Relaxed structures: In2AlAsSb2

Biaxial strain was applied to In2AlAsSb2 in the (100) plane. Positive strain is tensile. Indices refer to the conventional cell of the ordered crystal (Imm2). The atoms and the rest of the lattice relaxed, so that the only stress is the imposed one.

In2AlAsSb2 (Imm2), +1.2% biaxial strain in the (100) plane, relaxed in r2SCAN (VASP):
{"group": "Imm2", "cell": {"a": 4.382, "b": 13.501, "c": 6.33}, "sites": [["Al", "2b", 0, 0.5, 0.9797], ["As", "2a", 0, 0, 0.2729], ["In", "4d", 0, 0.1567, 0.0135], ["Sb", "4d", 0, 0.3409, 0.2352]]}

In2AlAsSb2 (Imm2), +1.2% biaxial strain in the (100) plane, relaxed in LDA (Quantum ESPRESSO):
{"group": "Imm2", "cell": {"a": 4.326, "b": 13.3, "c": 6.227}, "sites": [["Al", "2b", 0, 0.5, 0.9797], ["As", "2a", 0, 0, 0.2719], ["In", "4d", 0, 0.157, 0.0136], ["Sb", "4d", 0, 0.3405, 0.2356]]}

In2AlAsSb2 (Imm2), +1.2% biaxial strain in the (100) plane, relaxed in PBE+D4 (CP2K):
{"group": "Imm2", "cell": {"a": 4.385, "b": 13.511, "c": 6.325}, "sites": [["Al", "2b", 0, 0.5, 0.0196], ["As", "2a", 0, 0, 0.725], ["In", "4d", 0, 0.1561, 0.9864], ["Sb", "4d", 0, 0.341, 0.7663]]}

In2AlAsSb2 (Imm2), +2.4% biaxial strain in the (100) plane, relaxed in r2SCAN (VASP):
{"group": "Imm2", "cell": {"a": 4.354, "b": 13.661, "c": 6.405}, "sites": [["Al", "2b", 0, 0.5, 0.9809], ["As", "2a", 0, 0, 0.2711], ["In", "4d", 0, 0.157, 0.0147], ["Sb", "4d", 0, 0.3409, 0.2343]]}

In2AlAsSb2 (Imm2), +2.4% biaxial strain in the (100) plane, relaxed in LDA (Quantum ESPRESSO):
{"group": "Imm2", "cell": {"a": 4.295, "b": 13.458, "c": 6.301}, "sites": [["Al", "2b", 0, 0.5, 0.9812], ["As", "2a", 0, 0, 0.2698], ["In", "4d", 0, 0.1573, 0.0148], ["Sb", "4d", 0, 0.3405, 0.2347]]}

In2AlAsSb2 (Imm2), +2.4% biaxial strain in the (100) plane, relaxed in PBE+D4 (CP2K):
{"group": "Imm2", "cell": {"a": 4.354, "b": 13.671, "c": 6.4}, "sites": [["Al", "2b", 0, 0.5, 0.9818], ["As", "2a", 0, 0, 0.2729], ["In", "4d", 0, 0.1565, 0.0149], ["Sb", "4d", 0, 0.3411, 0.2328]]}

In2AlAsSb2 (Imm2), +3.6% biaxial strain in the (100) plane, relaxed in r2SCAN (VASP):
{"group": "Imm2", "cell": {"a": 4.328, "b": 13.821, "c": 6.48}, "sites": [["Al", "2b", 0, 0.5, 0.0181], ["As", "2a", 0, 0, 0.7303], ["In", "4d", 0, 0.1572, 0.9844], ["Sb", "4d", 0, 0.3409, 0.7664]]}

In2AlAsSb2 (Imm2), +3.6% biaxial strain in the (100) plane, relaxed in LDA (Quantum ESPRESSO):
{"group": "Imm2", "cell": {"a": 4.261, "b": 13.615, "c": 6.375}, "sites": [["Al", "2b", 0, 0.5, 0.9825], ["As", "2a", 0, 0, 0.268], ["In", "4d", 0, 0.1575, 0.0163], ["Sb", "4d", 0, 0.3404, 0.2335]]}

In2AlAsSb2 (Imm2), +3.6% biaxial strain in the (100) plane, relaxed in PBE+D4 (CP2K):
{"group": "Imm2", "cell": {"a": 4.322, "b": 13.832, "c": 6.475}, "sites": [["Al", "2b", 0, 0.5, 0.017], ["As", "2a", 0, 0, 0.7288], ["In", "4d", 0, 0.1567, 0.9837], ["Sb", "4d", 0, 0.3411, 0.7683]]}

In2AlAsSb2 (Imm2), +3.6% biaxial strain in the (100) plane, other dimensions held, relaxed in r2SCAN (VASP):
{"group": "Imm2", "cell": {"a": 4.415, "b": 13.821, "c": 6.48}, "sites": [["Al", "2b", 0, 0.5, 0.0185], ["As", "2a", 0, 0, 0.7292], ["In", "4d", 0, 0.1569, 0.9862], ["Sb", "4d", 0, 0.3408, 0.7649]]}

In2AlAsSb2 (Imm2), +3.6% biaxial strain in the (100) plane, other dimensions held, relaxed in LDA (Quantum ESPRESSO):
{"group": "Imm2", "cell": {"a": 4.362, "b": 13.615, "c": 6.375}, "sites": [["Al", "2b", 0, 0.5, 0.9816], ["As", "2a", 0, 0, 0.2695], ["In", "4d", 0, 0.1573, 0.0138], ["Sb", "4d", 0, 0.3403, 0.2357]]}

In2AlAsSb2 (Imm2), +3.6% biaxial strain in the (100) plane, other dimensions held, relaxed in PBE+D4 (CP2K):
{"group": "Imm2", "cell": {"a": 4.419, "b": 13.832, "c": 6.475}, "sites": [["Al", "2b", 0, 0.5, 0.0177], ["As", "2a", 0, 0, 0.7273], ["In", "4d", 0, 0.1564, 0.9861], ["Sb", "4d", 0, 0.341, 0.7664]]}
